Relaxed structures: CuGaSe2

In CuGaSe2, every Cu atom was replaced by Li, Ag or Au. Each began in the structure of CuGaSe2, and the atoms and the lattice relaxed within its symmetry.

CuGaSe2 (I-42d), relaxed in r2SCAN (our DFT code):
{"group": "I-42d", "cell": {"a": 5.608, "c": 11.099}, "sites": [["Cu", "4a", 0, 0, 0], ["Ga", "4b", 0, 0, 0.5], ["Se", "8d", 0.2463, 0.75, 0.125]]}

CuGaSe2 (I-42d), relaxed in WC (GPAW):
{"group": "I-42d", "cell": {"a": 5.592, "c": 11.119}, "sites": [["Cu", "4a", 0, 0, 0], ["Ga", "4b", 0, 0, 0.5], ["Se", "8d", 0.2414, 0.75, 0.125]]}

CuGaSe2 (I-42d), relaxed in MS-PBEl (VASP):
{"group": "I-42d", "cell": {"a": 5.633, "c": 11.177}, "sites": [["Cu", "4a", 0, 0, 0], ["Ga", "4b", 0, 0, 0.5], ["Se", "8d", 0.2439, 0.75, 0.125]]}

CuGaSe2 (I-42d), relaxed in r2SCAN+D3(BJ)-ATM (our DFT code):
{"group": "I-42d", "cell": {"a": 5.585, "c": 11.055}, "sites": [["Cu", "4a", 0, 0, 0], ["Ga", "4b", 0, 0, 0.5], ["Se", "8d", 0.246, 0.75, 0.125]]}

LiGaSe2 (I-42d), relaxed in r2SCAN (our DFT code):
{"group": "I-42d", "cell": {"a": 5.872, "c": 10.832}, "sites": [["Ga", "4b", 0, 0, 0.5], ["Li", "4a", 0, 0, 0], ["Se", "8d", 0.231, 0.75, 0.625]]}

LiGaSe2 (I-42d), relaxed in WC (GPAW):
{"group": "I-42d", "cell": {"a": 5.883, "c": 10.798}, "sites": [["Ga", "4b", 0, 0, 0.5], ["Li", "4a", 0, 0, 0], ["Se", "8d", 0.2334, 0.75, 0.625]]}

LiGaSe2 (I-42d), relaxed in MS-PBEl (VASP):
{"group": "I-42d", "cell": {"a": 5.917, "c": 10.993}, "sites": [["Ga", "4b", 0, 0, 0.5], ["Li", "4a", 0, 0, 0], ["Se", "8d", 0.2297, 0.75, 0.625]]}

LiGaSe2 (I-42d), relaxed in r2SCAN+D3(BJ)-ATM (our DFT code):
{"group": "I-42d", "cell": {"a": 5.832, "c": 10.792}, "sites": [["Ga", "4b", 0, 0, 0.5], ["Li", "4a", 0, 0, 0], ["Se", "8d", 0.2331, 0.75, 0.625]]}

AgGaSe2 (I-42d), relaxed in r2SCAN (our DFT code):
{"group": "I-42d", "cell": {"a": 6.015, "c": 10.998}, "sites": [["Ag", "4a", 0, 0, 0], ["Ga", "4b", 0, 0, 0.5], ["Se", "8d", 0.2177, 0.75, 0.625]]}

AgGaSe2 (I-42d), relaxed in WC (GPAW):
{"group": "I-42d", "cell": {"a": 5.932, "c": 11.142}, "sites": [["Ag", "4a", 0, 0, 0], ["Ga", "4b", 0, 0, 0.5], ["Se", "8d", 0.2261, 0.75, 0.625]]}

AgGaSe2 (I-42d), relaxed in MS-PBEl (VASP):
{"group": "I-42d", "cell": {"a": 6.017, "c": 11.179}, "sites": [["Ag", "4a", 0, 0, 0], ["Ga", "4b", 0, 0, 0.5], ["Se", "8d", 0.221, 0.75, 0.625]]}

AgGaSe2 (I-42d), relaxed in r2SCAN+D3(BJ)-ATM (our DFT code):
{"group": "I-42d", "cell": {"a": 5.993, "c": 10.938}, "sites": [["Ag", "4a", 0, 0, 0], ["Ga", "4b", 0, 0, 0.5], ["Se", "8d", 0.2182, 0.75, 0.625]]}

AuGaSe2 (I-42d), unstable to distortion according to a learned potential, relaxed in PBEsol (our DFT code):
{"group": "I-42d", "cell": {"a": 5.852, "c": 11.286}, "sites": [["Au", "4a", 0, 0, 0], ["Ga", "4b", 0, 0, 0.5], ["Se", "8d", 0.2314, 0.75, 0.625]]}

AuGaSe2 (I-42d), unstable to distortion according to a learned potential, relaxed in WC (GPAW):
{"group": "I-42d", "cell": {"a": 5.88, "c": 11.328}, "sites": [["Au", "4a", 0, 0, 0], ["Ga", "4b", 0, 0, 0.5], ["Se", "8d", 0.2312, 0.75, 0.625]]}

AuGaSe2 (I-42d), unstable to distortion according to a learned potential, relaxed in MS-PBEl (VASP):
{"group": "I-42d", "cell": {"a": 5.893, "c": 11.399}, "sites": [["Au", "4a", 0, 0, 0], ["Ga", "4b", 0, 0, 0.5], ["Se", "8d", 0.2328, 0.75, 0.625]]}

AuGaSe2 (I-42d), unstable to distortion according to a learned potential, relaxed in r2SCAN+D3(BJ)-ATM (our DFT code):
{"group": "I-42d", "cell": {"a": 5.894, "c": 11.171}, "sites": [["Au", "4a", 0, 0, 0], ["Ga", "4b", 0, 0, 0.5], ["Se", "8d", 0.2257, 0.75, 0.625]]}
